Relaxed structures: In5Ga3Se8

In In5Ga3Se8, every Se atom was replaced by S or Te. Each began in the structure of In5Ga3Se8, and the atoms and the lattice relaxed within its symmetry.

In5Ga3Se8 (P3m1), relaxed in rev-vdW-DF2 (Quantum ESPRESSO):
{"group": "P3m1", "cell": {"a": 3.951, "c": 33.092}, "sites": [["Ga", "1a", 0, 0, 0.7072], ["Ga", "1b", "1/3", "2/3", 0.546], ["Ga", "1b", "1/3", "2/3", 0.955], ["In", "1a", 0, 0, 0.2082], ["In", "1a", 0, 0, 0.2926], ["In", "1a", 0, 0, 0.7867], ["In", "1b", "1/3", "2/3", 0.0344], ["In", "1b", "1/3", "2/3", 0.4665], ["Se", "1b", "1/3", "2/3", 0.1677], ["Se", "1b", "1/3", "2/3", 0.3331], ["Se", "1b", "1/3", "2/3", 0.6735], ["Se", "1b", "1/3", "2/3", 0.8272], ["Se", "1c", "2/3", "1/3", 0.0749], ["Se", "1c", "2/3", "1/3", 0.4261], ["Se", "1c", "2/3", "1/3", 0.5798], ["Se", "1c", "2/3", "1/3", 0.9212]]}

In5Ga3S8 (P3m1), relaxed in rev-vdW-DF2 (Quantum ESPRESSO):
{"group": "P3m1", "cell": {"a": 3.78, "c": 31.922}, "sites": [["Ga", "1a", 0, 0, 0.7058], ["Ga", "1b", "1/3", "2/3", 0.5478], ["Ga", "1b", "1/3", "2/3", 0.9528], ["In", "1a", 0, 0, 0.2066], ["In", "1a", 0, 0, 0.2942], ["In", "1a", 0, 0, 0.7883], ["In", "1b", "1/3", "2/3", 0.0353], ["In", "1b", "1/3", "2/3", 0.4654], ["S", "1b", "1/3", "2/3", 0.1675], ["S", "1b", "1/3", "2/3", 0.3335], ["S", "1b", "1/3", "2/3", 0.6739], ["S", "1b", "1/3", "2/3", 0.8274], ["S", "1c", "2/3", "1/3", 0.0745], ["S", "1c", "2/3", "1/3", 0.4263], ["S", "1c", "2/3", "1/3", 0.5798], ["S", "1c", "2/3", "1/3", 0.9209]]}

In5Ga3Te8 (P3m1), relaxed in rev-vdW-DF2 (Quantum ESPRESSO):
{"group": "P3m1", "cell": {"a": 4.259, "c": 34.539}, "sites": [["Ga", "1a", 0, 0, 0.7088], ["Ga", "1b", "1/3", "2/3", 0.5445], ["Ga", "1b", "1/3", "2/3", 0.9564], ["In", "1a", 0, 0, 0.2101], ["In", "1a", 0, 0, 0.291], ["In", "1a", 0, 0, 0.7849], ["In", "1b", "1/3", "2/3", 0.0326], ["In", "1b", "1/3", "2/3", 0.4684], ["Te", "1b", "1/3", "2/3", 0.1683], ["Te", "1b", "1/3", "2/3", 0.3328], ["Te", "1b", "1/3", "2/3", 0.6736], ["Te", "1b", "1/3", "2/3", 0.8266], ["Te", "1c", "2/3", "1/3", 0.0744], ["Te", "1c", "2/3", "1/3", 0.4266], ["Te", "1c", "2/3", "1/3", 0.5798], ["Te", "1c", "2/3", "1/3", 0.9211]]}

In5Ga3Te8 (P3m1), held on the lattice of In5Ga3Se8, relaxed in r2SCAN+D3(BJ) (VASP):
{"group": "P3m1", "cell": {"a": 3.916, "c": 33.234}, "sites": [["Ga", "1a", 0, 0, 0.7088], ["Ga", "1b", "1/3", "2/3", 0.5449], ["Ga", "1b", "1/3", "2/3", 0.956], ["In", "1a", 0, 0, 0.2102], ["In", "1a", 0, 0, 0.2907], ["In", "1a", 0, 0, 0.7845], ["In", "1b", "1/3", "2/3", 0.0318], ["In", "1b", "1/3", "2/3", 0.4691], ["Te", "1b", "1/3", "2/3", 0.1638], ["Te", "1b", "1/3", "2/3", 0.3371], ["Te", "1b", "1/3", "2/3", 0.6705], ["Te", "1b", "1/3", "2/3", 0.8308], ["Te", "1c", "2/3", "1/3", 0.0784], ["Te", "1c", "2/3", "1/3", 0.4226], ["Te", "1c", "2/3", "1/3", 0.5835], ["Te", "1c", "2/3", "1/3", 0.9175]]}

In5Ga3Te8 (P3m1), held on the lattice of In5Ga3Se8, relaxed in rev-vdW-DF2 (Quantum ESPRESSO):
{"group": "P3m1", "cell": {"a": 3.95, "c": 33.081}, "sites": [["Ga", "1a", 0, 0, 0.7083], ["Ga", "1b", "1/3", "2/3", 0.5453], ["Ga", "1b", "1/3", "2/3", 0.9556], ["In", "1a", 0, 0, 0.2099], ["In", "1a", 0, 0, 0.2911], ["In", "1a", 0, 0, 0.7848], ["In", "1b", "1/3", "2/3", 0.0322], ["In", "1b", "1/3", "2/3", 0.4688], ["Te", "1b", "1/3", "2/3", 0.1628], ["Te", "1b", "1/3", "2/3", 0.3383], ["Te", "1b", "1/3", "2/3", 0.6693], ["Te", "1b", "1/3", "2/3", 0.8317], ["Te", "1c", "2/3", "1/3", 0.0796], ["Te", "1c", "2/3", "1/3", 0.4214], ["Te", "1c", "2/3", "1/3", 0.5848], ["Te", "1c", "2/3", "1/3", 0.9161]]}
